Computed properties of Ag8Tl (I4/mmm)

Ag8Tl was derived from Ag8In (I4/mmm) by replacing In by Tl.

Structure relaxed by r2SCAN in a DFT program. Relaxed separately: the hybrid HSE06, PBEsol and the machine-learned potential PET-MAD-S 1.6.

Computing times, on virtual CPUs of a shared AMD EPYC server
Method | k-points | One run
r2SCAN | 8×8×8 | 59 s on 1 CPU
PBEsol | 8×8×8 | 48 s on 1 CPU
r2SCAN+rVV10 | 8×8×8 | 38 s on 1 CPU
HSE06 | 8×8×8 | 46 s on 16 CPUs
PET-MAD-S 1.6 | n/a | under 1 s on 1 CPU
One run is the wall time to compute the 9-atom cell from scratch, at fixed geometry with those k-points, plus any analysis of its bands, orbitals and charges, which differs between methods.

HSE06 tends to make a metal's bands too wide and its moments too large, so a GGA is often nearer to measurement. The density of states is a broadened average over interpolated bands, and can be 20% or more from the value at the Fermi level itself. A review of the runs doubts the density of states from PBEsol, r2SCAN, r2SCAN+rVV10 and HSE06, as the k-mesh, or the interpolation on it, may be too coarse.

Property | Method and value
Formation energy (eV/atom) | r2SCAN gives 0.039, HSE06 gives 0.023, PBEsol gives 0.032, PET-MAD-S 1.6 gives 0.048
Volume per atom (Å³) | r2SCAN gives 18.12, HSE06 gives 18.50, PBEsol gives 17.43, PET-MAD-S 1.6 gives 18.31
Bulk modulus (GPa) | PET-MAD-S 1.6 gives 76
Density of states at E_F (states/eV per atom) | r2SCAN gives 0.26, HSE06 gives 0.23, PBEsol gives 0.27
Highest phonon at Γ (cm⁻¹) | PBEsol gives 153, PET-MAD-S 1.6 gives 139

It has no band gap in r2SCAN, and the states at the Fermi level are mainly Ag s and Tl p. It has none in HSE06 either.

At 0 K, PBEsol finds no imaginary vibration at the zone centre. In r2SCAN it is unstable against its elements.

The crystal is tetragonal (I4/mmm). Its primitive cell in fractional coordinates:
a, b, c = 6.576, 6.576, 6.576 Å; α, β, γ = 95.85°, 95.85°, 142.76°
Ag 0.3288 0.3288 0.6576
Ag 0.6712 0.6712 0.3424
Ag 0.3288 0.6712 0
Ag 0.6712 0.3288 0
Ag 0 0.3379 0.3379
Ag 0 0.6621 0.6621
Ag 0.3379 0 0.3379
Ag 0.6621 0 0.6621
Tl 0 0 0